Relaxed structures: GeTe

In GeTe, a fraction x of the Te atoms was replaced by Se. Every composition used one cell of 8 atoms with 4 of these sites, and the atoms and the lattice relaxed.

GeTe (R3m), relaxed in optB88-vdW (VASP):
{"group": "R3m", "cell": {"a": 4.25, "c": 10.943}, "sites": [["Ge", "3a", 0, 0, 0.0048], ["Te", "3a", 0, 0, 0.4742]]}

Ge4Te3Se (R3m), relaxed in optB88-vdW (VASP):
{"group": "R3m", "cell": {"a": 8.397, "c": 10.829}, "sites": [["Ge", "3a", 0, 0, 0.002], ["Ge", "9b", 0.0196, 0.5098, 0.0067], ["Se", "3a", 0, 0, 0.4691], ["Te", "9b", 0.0013, 0.5007, 0.4749]]}

Ge4Te3Se (R3m), relaxed in r2SCAN (our DFT code):
{"group": "R3m", "cell": {"a": 8.261, "c": 10.973}, "sites": [["Ge", "3a", 0, 0, 0.0068], ["Ge", "9b", 0.0173, 0.5086, 0.0093], ["Se", "3a", 0, 0, 0.4618], ["Te", "9b", 0.0006, 0.5003, 0.4732]]}

Ge4Te3Se (R3m), relaxed in LDA (CP2K):
{"group": "R3m", "cell": {"a": 8.176, "c": 10.399}, "sites": [["Ge", "3a", 0, 0, 0.9989], ["Ge", "9b", 0.0206, 0.5103, 0.0055], ["Se", "3a", 0, 0, 0.4711], ["Te", "9b", 0.0017, 0.5009, 0.4765]]}

Ge2TeSe (Pm), relaxed in optB88-vdW (VASP):
{"group": "Pm", "cell": {"a": 4.292, "b": 4.127, "c": 5.986, "beta": 92.9}, "sites": [["Ge", "1a", 0.0138, 0, 0.0245], ["Ge", "1b", 0.4655, 0.5, 0.4924], ["Se", "1a", 0.0575, 0, 0.4693], ["Te", "1b", 0.5473, 0.5, 0.9719]]}

Ge2TeSe (Pm), relaxed in r2SCAN (our DFT code):
{"group": "Pm", "cell": {"a": 4.322, "b": 4.062, "c": 5.97, "beta": 95.33}, "sites": [["Ge", "1a", 0.0005, 0, 0.0264], ["Ge", "1b", 0.4641, 0.5, 0.4971], ["Se", "1a", 0.0724, 0, 0.4614], ["Te", "1b", 0.547, 0.5, 0.9732]]}

Ge2TeSe (Pm), relaxed in LDA (CP2K):
{"group": "Pm", "cell": {"a": 4.132, "b": 4.014, "c": 5.787, "beta": 91.93}, "sites": [["Ge", "1a", 0.0193, 0, 0.0231], ["Ge", "1b", 0.4684, 0.5, 0.4907], ["Se", "1a", 0.0526, 0, 0.4719], ["Te", "1b", 0.5438, 0.5, 0.9723]]}

Ge4TeSe3 (R3m), relaxed in PBEsol (our DFT code):
{"group": "R3m", "cell": {"a": 7.974, "c": 10.086}, "sites": [["Ge", "3a", 0, 0, 0.5074], ["Ge", "9b", 0.1752, 0.3505, 0.8355], ["Se", "9b", 0.1667, 0.3335, 0.309], ["Te", "3a", 0, 0, 0.975]]}

Ge4TeSe3 (R3m), relaxed in optB88-vdW (VASP):
{"group": "R3m", "cell": {"a": 8.141, "c": 10.567}, "sites": [["Ge", "3a", 0, 0, 0.0103], ["Ge", "9b", 0.1751, 0.3501, 0.3388], ["Se", "9b", 0.0003, 0.5002, 0.4718], ["Te", "3a", 0, 0, 0.4737]]}

Ge4TeSe3 (R3m), relaxed in LDA (CP2K):
{"group": "R3m", "cell": {"a": 7.913, "c": 10.067}, "sites": [["Ge", "3a", 0, 0, 0.5079], ["Ge", "9b", 0.1748, 0.3495, 0.8365], ["Se", "9b", 0.1668, 0.3337, 0.3079], ["Te", "3a", 0, 0, 0.9747]]}

GeSe (R3m), relaxed in optB88-vdW (VASP):
{"group": "R3m", "cell": {"a": 4.0, "c": 10.33}, "sites": [["Ge", "3a", 0, 0, 0.0056], ["Se", "3a", 0, 0, 0.4734]]}
